Relaxed structures: HfIrCuIn

In HfIrCuIn, every Cu atom was replaced by Pd or Au. Each began in the structure of HfIrCuIn, and the atoms and the lattice relaxed within its symmetry.

HfIrCuIn (F-43m), relaxed in AM05 (VASP):
{"group": "F-43m", "cell": {"a": 6.393}, "sites": [["Cu", "4d", 0.25, 0.25, 0.75], ["Hf", "4a", 0, 0, 0], ["In", "4b", 0, 0, 0.5], ["Ir", "4c", 0.25, 0.25, 0.25]]}

HfIrCuIn (F-43m), relaxed in rMS-RPBEl (VASP):
{"group": "F-43m", "cell": {"a": 6.428}, "sites": [["Cu", "4d", 0.25, 0.25, 0.75], ["Hf", "4a", 0, 0, 0], ["In", "4b", 0, 0, 0.5], ["Ir", "4c", 0.25, 0.25, 0.25]]}

HfIrCuIn (F-43m), relaxed in rSCAN (GPAW):
{"group": "F-43m", "cell": {"a": 6.436}, "sites": [["Cu", "4d", 0.25, 0.25, 0.75], ["Hf", "4a", 0, 0, 0], ["In", "4b", 0, 0, 0.5], ["Ir", "4c", 0.25, 0.25, 0.25]]}

HfIrCuIn (F-43m), relaxed in HSE06 (our DFT code):
{"group": "F-43m", "cell": {"a": 6.45}, "sites": [["Cu", "4d", 0.25, 0.25, 0.75], ["Hf", "4a", 0, 0, 0], ["In", "4b", 0, 0, 0.5], ["Ir", "4c", 0.25, 0.25, 0.25]]}

HfIrCuIn (F-43m), relaxed in HSE12s+SOC (our DFT code):
{"group": "F-43m", "cell": {"a": 6.447}, "sites": [["Cu", "4d", 0.25, 0.25, 0.75], ["Hf", "4a", 0, 0, 0], ["In", "4b", 0, 0, 0.5], ["Ir", "4c", 0.25, 0.25, 0.25]]}

HfIrCuIn (F-43m), relaxed in LDA (SIESTA):
{"group": "F-43m", "cell": {"a": 6.35}, "sites": [["Cu", "4d", 0.25, 0.25, 0.75], ["Hf", "4a", 0, 0, 0], ["In", "4b", 0, 0, 0.5], ["Ir", "4c", 0.25, 0.25, 0.25]]}

HfIrPdIn (F-43m), relaxed in PBEsol (our DFT code):
{"group": "F-43m", "cell": {"a": 6.479}, "sites": [["Hf", "4a", 0, 0, 0], ["In", "4b", 0, 0, 0.5], ["Ir", "4c", 0.25, 0.25, 0.25], ["Pd", "4d", 0.25, 0.25, 0.75]]}

HfIrPdIn (F-43m), relaxed in AM05 (VASP):
{"group": "F-43m", "cell": {"a": 6.464}, "sites": [["Hf", "4a", 0, 0, 0], ["In", "4b", 0, 0, 0.5], ["Ir", "4c", 0.25, 0.25, 0.25], ["Pd", "4d", 0.25, 0.25, 0.75]]}

HfIrPdIn (F-43m), relaxed in rMS-RPBEl (VASP):
{"group": "F-43m", "cell": {"a": 6.501}, "sites": [["Hf", "4a", 0, 0, 0], ["In", "4b", 0, 0, 0.5], ["Ir", "4c", 0.25, 0.25, 0.25], ["Pd", "4d", 0.25, 0.25, 0.75]]}

HfIrPdIn (F-43m), relaxed in rSCAN (GPAW):
{"group": "F-43m", "cell": {"a": 6.511}, "sites": [["Hf", "4a", 0, 0, 0], ["In", "4b", 0, 0, 0.5], ["Ir", "4c", 0.25, 0.25, 0.25], ["Pd", "4d", 0.25, 0.25, 0.75]]}

HfIrPdIn (F-43m), relaxed in HSE06 (our DFT code):
{"group": "F-43m", "cell": {"a": 6.515}, "sites": [["Hf", "4a", 0, 0, 0], ["In", "4b", 0, 0, 0.5], ["Ir", "4c", 0.25, 0.25, 0.25], ["Pd", "4d", 0.25, 0.25, 0.75]]}

HfIrPdIn (F-43m), relaxed in HSE12s+SOC (our DFT code):
{"group": "F-43m", "cell": {"a": 6.507}, "sites": [["Hf", "4a", 0, 0, 0], ["In", "4b", 0, 0, 0.5], ["Ir", "4c", 0.25, 0.25, 0.25], ["Pd", "4d", 0.25, 0.25, 0.75]]}

HfIrPdIn (F-43m), relaxed in LDA (SIESTA):
{"group": "F-43m", "cell": {"a": 6.427}, "sites": [["Hf", "4a", 0, 0, 0], ["In", "4b", 0, 0, 0.5], ["Ir", "4c", 0.25, 0.25, 0.25], ["Pd", "4d", 0.25, 0.25, 0.75]]}

HfIrAuIn (F-43m), unstable to distortion according to a learned potential, relaxed in PBEsol (our DFT code):
{"group": "F-43m", "cell": {"a": 6.577}, "sites": [["Au", "4d", 0.25, 0.25, 0.75], ["Hf", "4a", 0, 0, 0], ["In", "4b", 0, 0, 0.5], ["Ir", "4c", 0.25, 0.25, 0.25]]}

HfIrAuIn (F-43m), unstable to distortion according to a learned potential, relaxed in AM05 (VASP):
{"group": "F-43m", "cell": {"a": 6.56}, "sites": [["Au", "4d", 0.25, 0.25, 0.75], ["Hf", "4a", 0, 0, 0], ["In", "4b", 0, 0, 0.5], ["Ir", "4c", 0.25, 0.25, 0.25]]}

HfIrAuIn (F-43m), unstable to distortion according to a learned potential, relaxed in rMS-RPBEl (VASP):
{"group": "F-43m", "cell": {"a": 6.593}, "sites": [["Au", "4d", 0.25, 0.25, 0.75], ["Hf", "4a", 0, 0, 0], ["In", "4b", 0, 0, 0.5], ["Ir", "4c", 0.25, 0.25, 0.25]]}

HfIrAuIn (F-43m), unstable to distortion according to a learned potential, relaxed in rSCAN (GPAW):
{"group": "F-43m", "cell": {"a": 6.614}, "sites": [["Au", "4d", 0.25, 0.25, 0.75], ["Hf", "4a", 0, 0, 0], ["In", "4b", 0, 0, 0.5], ["Ir", "4c", 0.25, 0.25, 0.25]]}

HfIrAuIn (F-43m), unstable to distortion according to a learned potential, relaxed in HSE06 (our DFT code):
{"group": "F-43m", "cell": {"a": 6.611}, "sites": [["Au", "4d", 0.25, 0.25, 0.75], ["Hf", "4a", 0, 0, 0], ["In", "4b", 0, 0, 0.5], ["Ir", "4c", 0.25, 0.25, 0.25]]}

HfIrAuIn (F-43m), unstable to distortion according to a learned potential, relaxed in HSE12s+SOC (our DFT code):
{"group": "F-43m", "cell": {"a": 6.601}, "sites": [["Au", "4d", 0.25, 0.25, 0.75], ["Hf", "4a", 0, 0, 0], ["In", "4b", 0, 0, 0.5], ["Ir", "4c", 0.25, 0.25, 0.25]]}

HfIrAuIn (F-43m), unstable to distortion according to a learned potential, relaxed in LDA (SIESTA):
{"group": "F-43m", "cell": {"a": 6.527}, "sites": [["Au", "4d", 0.25, 0.25, 0.75], ["Hf", "4a", 0, 0, 0], ["In", "4b", 0, 0, 0.5], ["Ir", "4c", 0.25, 0.25, 0.25]]}

HfIrAuIn (F-43m), held on the lattice of HfIrCuIn, relaxed in r2SCAN (our DFT code):
{"group": "F-43m", "cell": {"a": 6.438}, "sites": [["Au", "4d", 0.25, 0.25, 0.75], ["Hf", "4a", 0, 0, 0], ["In", "4b", 0, 0, 0.5], ["Ir", "4c", 0.25, 0.25, 0.25]]}

HfIrAuIn (F-43m), held on the lattice of HfIrCuIn, relaxed in PBEsol (our DFT code):
{"group": "F-43m", "cell": {"a": 6.405}, "sites": [["Au", "4d", 0.25, 0.25, 0.75], ["Hf", "4a", 0, 0, 0], ["In", "4b", 0, 0, 0.5], ["Ir", "4c", 0.25, 0.25, 0.25]]}

HfIrAuIn (F-43m), held on the lattice of HfIrCuIn, relaxed in AM05 (VASP):
{"group": "F-43m", "cell": {"a": 6.393}, "sites": [["Au", "4d", 0.25, 0.25, 0.75], ["Hf", "4a", 0, 0, 0], ["In", "4b", 0, 0, 0.5], ["Ir", "4c", 0.25, 0.25, 0.25]]}

HfIrAuIn (F-43m), held on the lattice of HfIrCuIn, relaxed in rMS-RPBEl (VASP):
{"group": "F-43m", "cell": {"a": 6.428}, "sites": [["Au", "4d", 0.25, 0.25, 0.75], ["Hf", "4a", 0, 0, 0], ["In", "4b", 0, 0, 0.5], ["Ir", "4c", 0.25, 0.25, 0.25]]}

HfIrAuIn (F-43m), held on the lattice of HfIrCuIn, relaxed in rSCAN (GPAW):
{"group": "F-43m", "cell": {"a": 6.436}, "sites": [["Au", "4d", 0.25, 0.25, 0.75], ["Hf", "4a", 0, 0, 0], ["In", "4b", 0, 0, 0.5], ["Ir", "4c", 0.25, 0.25, 0.25]]}

HfIrAuIn (F-43m), held on the lattice of HfIrCuIn, relaxed in HSE06 (our DFT code):
{"group": "F-43m", "cell": {"a": 6.45}, "sites": [["Au", "4d", 0.25, 0.25, 0.75], ["Hf", "4a", 0, 0, 0], ["In", "4b", 0, 0, 0.5], ["Ir", "4c", 0.25, 0.25, 0.25]]}

HfIrAuIn (F-43m), held on the lattice of HfIrCuIn, relaxed in HSE12s+SOC (our DFT code):
{"group": "F-43m", "cell": {"a": 6.447}, "sites": [["Au", "4d", 0.25, 0.25, 0.75], ["Hf", "4a", 0, 0, 0], ["In", "4b", 0, 0, 0.5], ["Ir", "4c", 0.25, 0.25, 0.25]]}

HfIrAuIn (F-43m), held on the lattice of HfIrCuIn, relaxed in LDA (SIESTA):
{"group": "F-43m", "cell": {"a": 6.35}, "sites": [["Au", "4d", 0.25, 0.25, 0.75], ["Hf", "4a", 0, 0, 0], ["In", "4b", 0, 0, 0.5], ["Ir", "4c", 0.25, 0.25, 0.25]]}
